TiCo3Ni5 (Imm2)

This crystal was derived from TiNi8 (I4/mmm) by replacing 37.5% of the Ni by Co in an ordered pattern.

PBEsol: plane-wave DFT (VASP), gave the structure
SevenNet-0: machine-learned potential, relaxed for itself

Computing times, on virtual CPUs of a shared Intel Xeon server
Method | k-points | One run
PBEsol (VASP) | 9×9×9 | not given
SevenNet-0 | n/a | under 1 s on 1 CPU
PBEsol+DMFT (w2dynamics) | 10×10×10 | 17 min on 16 CPUs
One run is the wall time to compute the 9-atom cell from scratch, at fixed geometry with those k-points, plus any analysis of its bands, orbitals and charges, which differs between methods. DMFT's k-points and times are for primitive cells, which can have fewer atoms, and one run covers its bands and all the iterations of its loop.

The density of states is a broadened average over interpolated bands, and can be 20% or more from the value at the Fermi level itself. Bulk TiCo3Ni5 was computed with parallel spins. At its relaxed geometry under PBEsol, one antiparallel start ends about 40 meV per magnetic atom higher, and no other order was tried.

The crystal is orthorhombic (Imm2). Its primitive cell in fractional coordinates:
a, b, c = 5.531, 5.531, 5.531 Å; α, β, γ = 96.06°, 95.56°, 142.9°
Ti 0.9997 0 0.9997
Co 0.3286 0.3301 0.6587
Co 0.3286 0.6699 0.9985
Co 0.3383 0 0.3383
Ni 0.6707 0.6696 0.3403
Ni 0.6707 0.3304 0.0011
Ni 0.9991 0.3353 0.3343
Ni 0.9991 0.6647 0.6638
Ni 0.6653 0 0.6653

Property | PBEsol | SevenNet-0
Formation energy (eV/atom) | −0.139 | −0.151
Spin moment per atom (μB) | 0.61 | n/a
Volume per atom (Å³) | 10.75 | 11.11
Bulk modulus (GPa) | n/a | 177
Density of states within 0.4 eV of E_F (states/eV per atom) | 1.22 | n/a

It has no band gap in PBEsol, and the states at the Fermi level are mainly Co d and Ni d. Dynamical mean-field theory (PBEsol+DMFT in w2dynamics; U = 7.3 eV and J = 0.88 eV on Co d; U = 8.5 eV and J = 0.93 eV on Ni d; U = 3.7 eV and J = 0.57 eV on Ti d) describes the paramagnet at 600 K. Such results depend on U and J. The paramagnet is a Fermi liquid. It has a mass enhancement of 2.1 and unscreened d moments of up to 0.8 μB.

At 0 K, SevenNet-0 finds no imaginary vibration in a supercell of 72 atoms. Its PBEsol energy of mixing from TiNi8 and TiCo8 in the I4/mmm structure is +27 meV/atom.